As2Sb2S3Te3 (Cm)

This crystal was derived from Bi2Sb2S3Te3 (Cm; itself made from Bi2Te3 by substitution) by replacing Bi by As.

PBE+D3(BJ): plane-wave DFT (VASP), gave the structure
HSE06@PBE: hybrid DFT (GPAW), at the PBE+D3(BJ) geometry
PET-OMat-S+D3(BJ): machine-learned potential, relaxed for itself
LAK: meta-GGA DFT (VASP), at the PBE+D3(BJ) geometry

Computing times, on virtual CPUs of a shared server
Method | k-points | One run
PBE+D3(BJ) (VASP) | 7×4×7 | not given
LAK (VASP) | 7×4×7 | not given
HSE06@PBE (GPAW) | 4×2×4 | 6 min on 4 CPUs
PET-OMat-S+D3(BJ) | n/a | under 1 s on 1 CPU
One run is the wall time to compute the 10-atom cell from scratch, at fixed geometry with those k-points, plus any analysis of its bands, orbitals and charges, which differs between methods.

A machine-learned potential finds that this structure, once disturbed, distorts and gains at least 12 meV per atom. Spin-orbit coupling is left out of the properties listed below, though the crystal holds Te. The formation energy's elemental references include the S8 molecule.

The crystal is monoclinic (Cm). Its primitive cell in extended XYZ format, in Å:
10
Lattice="0 3.9443 0 -0.885 0 6.7364 9.5322 -1.9721 -0.1326" pbc="T T T"
S 8.527 1.972 6.576
S 2.479 1.972 5.956
S 5.933 1.972 4.131
Sb 7.335 1.972 1.818
Sb 1.628 1.972 1.139
Te 3.194 0 2.775
Te 5.691 0 0.436
Te -0.349 1.972 3.525
As 7.067 0 5.256
As 1.288 0 4.775

Band gap (eV): PBE+D3(BJ) gives 0.08, HSE06@PBE gives 0.29, LAK gives 0.20
Formation energy (eV/atom): PBE+D3(BJ) gives −0.118, PET-OMat-S+D3(BJ) gives −0.119
Volume per atom (Å³): PBE+D3(BJ) gives 25.28, PET-OMat-S+D3(BJ) gives 25.55

At 0 K, PET-OMat-S+D3(BJ) finds it unstable, with imaginary vibration at the zone centre (down to 79i cm⁻¹).